Relaxed structures: Mo3ReS6Se2

In Mo3ReS6Se2, every Mo atom was replaced by V, Sn or W. Each began in the structure of Mo3ReS6Se2, and the atoms and the lattice relaxed within its symmetry.

Mo3ReS6Se2 (P3m1), relaxed in PBE+D3(BJ) (GPAW):
{"group": "P3m1", "cell": {"a": 3.162, "c": 24.495}, "sites": [["Mo", "1a", 0, 0, 0.1201], ["Mo", "1c", "2/3", "1/3", 0.3751], ["Mo", "1c", "2/3", "1/3", 0.8749], ["Re", "1a", 0, 0, 0.6317], ["S", "1a", 0, 0, 0.3113], ["S", "1a", 0, 0, 0.4391], ["S", "1a", 0, 0, 0.8112], ["S", "1a", 0, 0, 0.9387], ["S", "1c", "2/3", "1/3", 0.0569], ["S", "1c", "2/3", "1/3", 0.6929], ["Se", "1c", "2/3", "1/3", 0.1906], ["Se", "1c", "2/3", "1/3", 0.5574]]}

V3ReS6Se2 (P3m1), spin-polarized, relaxed in PBE+D3(BJ) (GPAW):
{"group": "P3m1", "cell": {"a": 3.166, "c": 23.401}, "sites": [["Re", "1a", 0, 0, 0.629], ["S", "1a", 0, 0, 0.3153], ["S", "1a", 0, 0, 0.4405], ["S", "1a", 0, 0, 0.8112], ["S", "1a", 0, 0, 0.9373], ["S", "1c", "2/3", "1/3", 0.0579], ["S", "1c", "2/3", "1/3", 0.6937], ["Se", "1c", "2/3", "1/3", 0.1908], ["Se", "1c", "2/3", "1/3", 0.5531], ["V", "1a", 0, 0, 0.1192], ["V", "1c", "2/3", "1/3", 0.3776], ["V", "1c", "2/3", "1/3", 0.8745]]}

Sn3ReS6Se2 (P3m1), unstable to distortion according to a learned potential, relaxed in PBE+D3(BJ) (GPAW):
{"group": "P3m1", "cell": {"a": 3.527, "c": 23.626}, "sites": [["Re", "1a", 0, 0, 0.6291], ["S", "1a", 0, 0, 0.3102], ["S", "1a", 0, 0, 0.4482], ["S", "1a", 0, 0, 0.8028], ["S", "1a", 0, 0, 0.94], ["S", "1c", "2/3", "1/3", 0.0525], ["S", "1c", "2/3", "1/3", 0.6864], ["Se", "1c", "2/3", "1/3", 0.1966], ["Se", "1c", "2/3", "1/3", 0.5636], ["Sn", "1a", 0, 0, 0.1203], ["Sn", "1c", "2/3", "1/3", 0.3787], ["Sn", "1c", "2/3", "1/3", 0.8717]]}

W3ReS6Se2 (P3m1), unstable to distortion according to a learned potential, relaxed in PBE+D3(BJ) (GPAW):
{"group": "P3m1", "cell": {"a": 3.165, "c": 24.652}, "sites": [["Re", "1a", 0, 0, 0.6324], ["S", "1a", 0, 0, 0.3108], ["S", "1a", 0, 0, 0.4384], ["S", "1a", 0, 0, 0.8113], ["S", "1a", 0, 0, 0.9389], ["S", "1c", "2/3", "1/3", 0.0567], ["S", "1c", "2/3", "1/3", 0.6931], ["Se", "1c", "2/3", "1/3", 0.1905], ["Se", "1c", "2/3", "1/3", 0.5585], ["W", "1a", 0, 0, 0.1199], ["W", "1c", "2/3", "1/3", 0.3745], ["W", "1c", "2/3", "1/3", 0.8751]]}

V3ReS6Se2 (P3m1), held on the lattice of Mo3ReS6Se2, spin-polarized, relaxed in PBE+D3(BJ) (GPAW):
{"group": "P3m1", "cell": {"a": 3.162, "c": 24.496}, "sites": [["Re", "1a", 0, 0, 0.6279], ["S", "1a", 0, 0, 0.3198], ["S", "1a", 0, 0, 0.4404], ["S", "1a", 0, 0, 0.8122], ["S", "1a", 0, 0, 0.9337], ["S", "1c", "2/3", "1/3", 0.0606], ["S", "1c", "2/3", "1/3", 0.6898], ["Se", "1c", "2/3", "1/3", 0.1884], ["Se", "1c", "2/3", "1/3", 0.5545], ["V", "1a", 0, 0, 0.1196], ["V", "1c", "2/3", "1/3", 0.38], ["V", "1c", "2/3", "1/3", 0.8732]]}
